Relaxed structures: Y8P3Se4S

One point defect at a time was put into Y8P3Se4S: Y vacancy (next to 2 P, 1 S and 3 Se); P interstitial; Se interstitial. The perfect cell has 32 atoms. Its lattice was held, and the atoms relaxed.

A neutral Y vacancy (next to 2 P, 1 S and 3 Se) in Y8P3Se4S (R-3m), 32-atom cell, relaxed in r2SCAN:
31
Lattice="-4.0101 -6.9456 0 -4.0101 6.9456 0 0 -4.6304 -13.3532" pbc="T T T"
Y -4.008 -9.292 -11.552
Y -1.977 -5.775 -11.552
Y -6.037 -5.775 -11.534
Y -4.013 -2.314 -11.545
S -4.012 -6.944 -10.006
P -6.014 -3.477 -10.006
P -2.005 -3.473 -10.02
P -4.006 0.001 -10.006
Y -3.991 -4.588 -8.439
Y -5.99 -1.172 -8.446
Y -2.032 -1.195 -8.439
Y -4.029 2.326 -8.444
Se -4.004 -9.253 -6.69
Se -2.009 -5.797 -6.69
Se -4.007 -2.317 -6.673
Se -2.007 1.159 -6.684
Y -4.019 -6.94 -4.893
Y -5.996 -3.459 -4.901
Y -4.013 -0.024 -4.901
P -6.018 -1.156 -3.353
P -4.042 -4.642 -3.333
P -2.011 -1.124 -3.333
S -3.962 2.288 -3.307
Y -3.985 -2.329 -1.855
Y -1.976 1.141 -1.765
Y -6.047 1.174 -1.849
Y -4.04 4.65 -1.849
Se -6.017 -3.454 -0.001
Se -2.006 -3.473 -0.008
Se -7.999 -0.012 -0.002
Se -4.027 -0.008 -0.001

A neutral Y vacancy (next to 2 P, 1 S and 3 Se) in Y8P3Se4S (R-3m), 32-atom cell, relaxed in PBEsol:
31
Lattice="-3.9601 -6.8591 0 -3.9601 6.8591 0 0 -4.5728 -13.1795" pbc="T T T"
Y -3.958 -9.166 -11.411
Y -5.955 -5.707 -11.392
Y -1.961 -5.707 -11.411
Y -3.963 -2.285 -11.407
S -3.96 -6.859 -9.872
P -5.94 -3.43 -9.874
P -1.981 -3.429 -9.89
P -3.96 0 -9.874
Y -3.945 -4.54 -8.326
Y -5.922 -1.154 -8.318
Y -2.001 -1.173 -8.326
Y -3.976 2.296 -8.328
Se -1.984 -5.701 -6.586
Se -3.939 -2.299 -6.572
Se -0.015 -2.291 -6.586
Se -1.982 1.145 -6.597
Y -3.968 -6.855 -4.838
Y -5.927 -3.418 -4.843
Y -3.963 -0.018 -4.843
P -3.974 -4.575 -3.306
P -5.943 -1.142 -3.308
P -1.985 -1.13 -3.306
S -3.924 2.266 -3.279
Y -3.939 -2.298 -1.816
Y -1.952 1.127 -1.75
Y -5.964 1.16 -1.814
Y -3.987 4.585 -1.814
Se -5.942 -3.414 -0.005
Se -1.981 -3.429 -0.007
Se -7.901 -0.011 -0.003
Se -3.974 -0.006 -0.005

A neutral P interstitial in Y8P3Se4S (R-3m), 32-atom cell, relaxed in r2SCAN:
33
Lattice="-4.0101 -6.9456 0 -4.0101 6.9456 0 0 -4.6304 -13.3532" pbc="T T T"
Y -4.01 -9.33 -11.473
Y -6.097 -5.909 -11.537
Y -1.923 -5.909 -11.537
Y -4.01 -2.308 -11.541
S -4.01 -4.714 -10.877
P -4.01 -7.197 -9.861
P -6.168 -3.457 -9.867
P -1.852 -3.457 -9.867
P -4.01 -0.077 -9.913
Y -4.01 -4.706 -8.376
Y -6.026 -1.237 -8.396
Y -1.994 -1.237 -8.396
Y -4.01 2.253 -8.403
Se -4.01 -2.39 -6.612
Se -6.007 1.094 -6.602
Se -2.013 1.094 -6.602
Se -4.01 4.548 -6.587
Y -4.01 -7.021 -4.844
Y -5.999 -3.523 -4.84
Y -2.021 -3.523 -4.84
Y -4.01 -0.1 -4.843
P -4.01 -4.692 -3.36
P -6.022 -1.228 -3.344
P -1.999 -1.228 -3.344
S -4.01 2.25 -3.347
Y -6.056 1.084 -1.853
Y -1.965 1.084 -1.853
Y -4.01 -2.388 -1.844
Y -4.01 4.588 -1.823
Se -4.01 -0.033 -0.349
Se -6.01 3.4 -0.012
Se -2.01 3.4 -0.012
Se -4.01 6.88 -0.005

A neutral P interstitial in Y8P3Se4S (R-3m), 32-atom cell, relaxed in PBEsol:
33
Lattice="-3.9601 -6.8591 0 -3.9601 6.8591 0 0 -4.5728 -13.1795" pbc="T T T"
Y -6.026 -5.836 -11.409
Y -1.895 -5.836 -11.409
Y -3.96 -2.274 -11.407
Y -3.96 -9.213 -11.343
S -3.96 -4.657 -10.689
P -6.076 -3.421 -9.754
P -1.844 -3.421 -9.754
P -3.96 -0.075 -9.794
P -3.96 -7.089 -9.749
Y -5.946 -1.218 -8.292
Y -1.974 -1.218 -8.292
Y -3.96 2.221 -8.298
Y -3.96 -4.645 -8.212
Se -3.96 -2.348 -6.518
Se -5.925 1.074 -6.514
Se -1.995 1.074 -6.514
Se -3.96 4.494 -6.519
Y -3.96 -6.937 -4.793
Y -5.935 -3.482 -4.787
Y -1.986 -3.482 -4.787
Y -3.96 -0.089 -4.778
P -3.96 -4.636 -3.317
P -5.946 -1.214 -3.295
P -1.974 -1.214 -3.295
S -3.96 2.221 -3.297
Y -3.96 -2.36 -1.807
Y -5.97 1.074 -1.819
Y -1.951 1.074 -1.819
Y -3.96 4.521 -1.789
Se -3.96 -0.041 -0.293
Se -5.94 3.354 -0.019
Se -1.98 3.354 -0.019
Se -3.96 6.8 -0.019

A neutral Se interstitial in Y8P3Se4S (R-3m), 32-atom cell, relaxed in r2SCAN:
{"group": "R3m", "cell": {"a": 8.02, "c": 40.06}, "sites": [["P", "9b", 0.0036, 0.5018, 0.7487], ["P", "9b", 0.1672, 0.3343, 0.5847], ["S", "3a", 0, 0, 0.2626], ["S", "3a", 0, 0, 0.747], ["Se", "3a", 0, 0, 0.0013], ["Se", "3a", 0, 0, 0.1912], ["Se", "3a", 0, 0, 0.4985], ["Se", "9b", 0.0443, 0.5221, 0.4946], ["Se", "9b", 0.1674, 0.3348, 0.3341], ["Y", "3a", 0, 0, 0.1231], ["Y", "3a", 0, 0, 0.3775], ["Y", "3a", 0, 0, 0.6232], ["Y", "3a", 0, 0, 0.8792], ["Y", "9b", 0.0011, 0.5006, 0.1188], ["Y", "9b", 0.011, 0.5055, 0.6238], ["Y", "9b", 0.1686, 0.3372, 0.7108], ["Y", "9b", 0.1775, 0.3551, 0.2128]]}

A neutral Se interstitial in Y8P3Se4S (R-3m), 32-atom cell, relaxed in PBEsol:
{"group": "R3m", "cell": {"a": 7.92, "c": 39.539}, "sites": [["P", "9b", 0.0031, 0.5016, 0.7485], ["P", "9b", 0.1672, 0.3344, 0.5852], ["S", "3a", 0, 0, 0.2605], ["S", "3a", 0, 0, 0.7474], ["Se", "3a", 0, 0, 0.0012], ["Se", "3a", 0, 0, 0.1898], ["Se", "3a", 0, 0, 0.4985], ["Se", "9b", 0.0443, 0.5222, 0.4954], ["Se", "9b", 0.1669, 0.3338, 0.334], ["Y", "3a", 0, 0, 0.1219], ["Y", "3a", 0, 0, 0.3773], ["Y", "3a", 0, 0, 0.6237], ["Y", "3a", 0, 0, 0.8796], ["Y", "9b", 0.0013, 0.5006, 0.119], ["Y", "9b", 0.008, 0.504, 0.6239], ["Y", "9b", 0.1677, 0.3354, 0.7106], ["Y", "9b", 0.1773, 0.3546, 0.213]]}
